Crystal record: W4Se5Te3 (P3m1)

The starting structure is that of WSe2 (P6_3/mmc), with 3/8 of the Se replaced by Te in one ordered arrangement.

We optimised the atoms and lattice with plane-wave PBE+D3(BJ) in VASP, keeping the symmetry. We then ran the hybrid HSE06@PBE (GPAW) on the result. For comparison we relaxed it with the machine-learned potential PET-MAD-S 1.6+D3(BJ).

Computing times, on virtual CPUs of a shared server
Method | k-points | One run
PBE+D3(BJ) (VASP) | 9×9×1 | not given
r2SCAN+rVV10 (VASP) | 9×9×1 | not given
HSE06@PBE (GPAW) | 5×5×1 | 3.4 min on 4 CPUs
PET-MAD-S 1.6+D3(BJ) | n/a | under 1 s on 1 CPU
One run is the wall time to compute the 12-atom cell from scratch, at fixed geometry with those k-points, plus any analysis of its bands, orbitals and charges, which differs between methods.

Spin-orbit coupling is left out of the properties listed below, though the crystal holds Te and W.

The crystal is trigonal (P3m1). Its primitive cell in extended XYZ format, in Å:
12
Lattice="-1.6801 2.91 0 -1.6801 -2.91 0 0 0 26.2985" pbc="T T T"
Se -1.68 0.97 5.089
Se -1.68 -0.97 8.089
Se -1.68 -0.97 24.736
Se -1.68 0.97 18.068
Se -1.68 0.97 14.753
Te -1.68 -0.97 11.629
Te -1.68 0.97 1.549
Te -1.68 -0.97 21.196
W -1.68 0.97 9.735
W -1.68 -0.97 3.445
W -1.68 0.97 23.091
W -1.68 -0.97 16.412

Method | Band gap (eV) | Formation energy (eV/atom) | Volume per atom (Å³)
PBE+D3(BJ) | 0.18 | −0.346 | 21.43
HSE06@PBE | 0.69 | n/a | n/a
PET-MAD-S 1.6+D3(BJ) | n/a | −0.395 | 22.37

At 0 K, PET-MAD-S 1.6+D3(BJ) finds a vibration that is very soft or unstable.